Monoclinic HfTiN2O from first principles

The starting structure is that of Hf2N2O (C2/m), with half of the Hf replaced by Ti in one ordered arrangement.

Method
VASP relaxed the cell in PBEsol, with PBE PAW potentials (N, O, Ti_sv, Hf_pv), a 520 eV cutoff, Gaussian smearing of 0.02 eV. A copy was also relaxed with the machine-learned potential MACE-MPA-0.

Computing times, on virtual CPUs of a shared server
Method | k-points | One run
PBEsol (VASP) | 9×9×4 | 4.7 min on 4 CPUs
r2SCAN (VASP) | 9×9×4 | 4.9 min on 8 CPUs
MACE-MPA-0 | n/a | under 1 s on 1 CPU
One run is the wall time to compute the 15-atom cell from scratch, at fixed geometry with those k-points, plus any analysis of its bands, orbitals and charges, which differs between methods.

In PBEsol, the conduction edge lies off the points of symmetry and was only roughly located, which at times puts the electron mass 10% or more off.

Structure
data_HfTiN2O
_symmetry_space_group_name_H-M 'Cm'
_symmetry_Int_Tables_number 8
_cell_length_a 13.207
_cell_length_b 3.145
_cell_length_c 7.846
_cell_angle_alpha 90
_cell_angle_beta 100.1
_cell_angle_gamma 90
loop_
_atom_site_label
_atom_site_fract_x
_atom_site_fract_y
_atom_site_fract_z
N1 0.5368 0 0.6713
N2 0.1692 0 0.9434
N3 0.1259 0 0.2832
N4 0.8771 0 0.7106
N5 0.8254 0 0.0173
N6 0.4641 0 0.3601
O1 0.2164 0 0.6206
O2 0.7919 0 0.3799
O3 0.5078 0 0.0127
Ti1 0.0254 0 0.8063
Ti2 0.2978 0 0.8632
Ti3 0.3746 0 0.5357
Hf1 0.6346 0 0.4786
Hf2 0.6889 0 0.1231
Hf3 0.9639 0 0.194

Properties
Method | Band gap (eV) | Formation energy (eV/atom) | Volume per atom (Å³) | Harmonic-mean electron mass (m_e)
PBEsol | 1.47 | −2.135 | 10.69 | 1.488
MACE-MPA-0 | n/a | −2.064 | 11.07 | n/a

In PBEsol the gap is indirect; the valence edge is mainly N p; the conduction edge is mainly Ti d and Hf d. In Quantum ESPRESSO, PBEsol gives a harmonic-mean electron mass of 1.365 m_e. With 11×11×5 k-points in place of 9×9×4, PBEsol gives a harmonic-mean electron mass of 1.367 m_e. r2SCAN in the program VASP disagrees on the band gap, giving 1.87 eV.

Stability
At 0 K, MACE-MPA-0 finds it unstable against strain.